Monoclinic Pt3Te2Se4 from first principles

Pt3Te2Se4 was derived from Pt3S2Se4 (C2/m; itself made from PtSe2 by substitution) by replacing S by Te.

We optimised the atoms and lattice with plane-wave PBE+D3(BJ) in VASP, keeping the symmetry.

Computing times, on virtual CPUs of a shared server
Method | k-points | One run
PBE+D3(BJ) (VASP) | 6×6×7 | 2.5 min on 2 CPUs
One run is the wall time to compute the 9-atom cell from scratch, at fixed geometry with those k-points, plus any analysis of its bands, orbitals and charges, which differs between methods.

The density of states is a broadened average over interpolated bands, and can be 20% or more from the value at the Fermi level itself.

The crystal is monoclinic (C2/m). Its primitive cell in JSON:
{"lattice_angstrom": [[3.3512, -5.804, 0.0284], [3.3512, 5.804, 0.0284], [0.0469, 0.0, 4.9572]], "species": ["Te", "Te", "Se", "Se", "Se", "Se", "Pt", "Pt", "Pt"], "fractional": [[0.332, 0.332, 0.2833], [0.668, 0.668, 0.7167], [0.3368, 0.0079, 0.7465], [0.6632, 0.9921, 0.2535], [0.0079, 0.3368, 0.7465], [0.9921, 0.6632, 0.2535], [0.0, 0.0, 0.0], [0.3299, 0.6701, 0.0], [0.6701, 0.3299, 0.0]]}

Method | Formation energy (eV/atom) | Volume per atom (Å³) | Density of states within 0.4 eV of E_F (states/eV per atom)
PBE+D3(BJ) | −0.368 | 21.42 | 0.32

It has no band gap in PBE+D3(BJ), and the states at the Fermi level are mainly Pt d and Se p.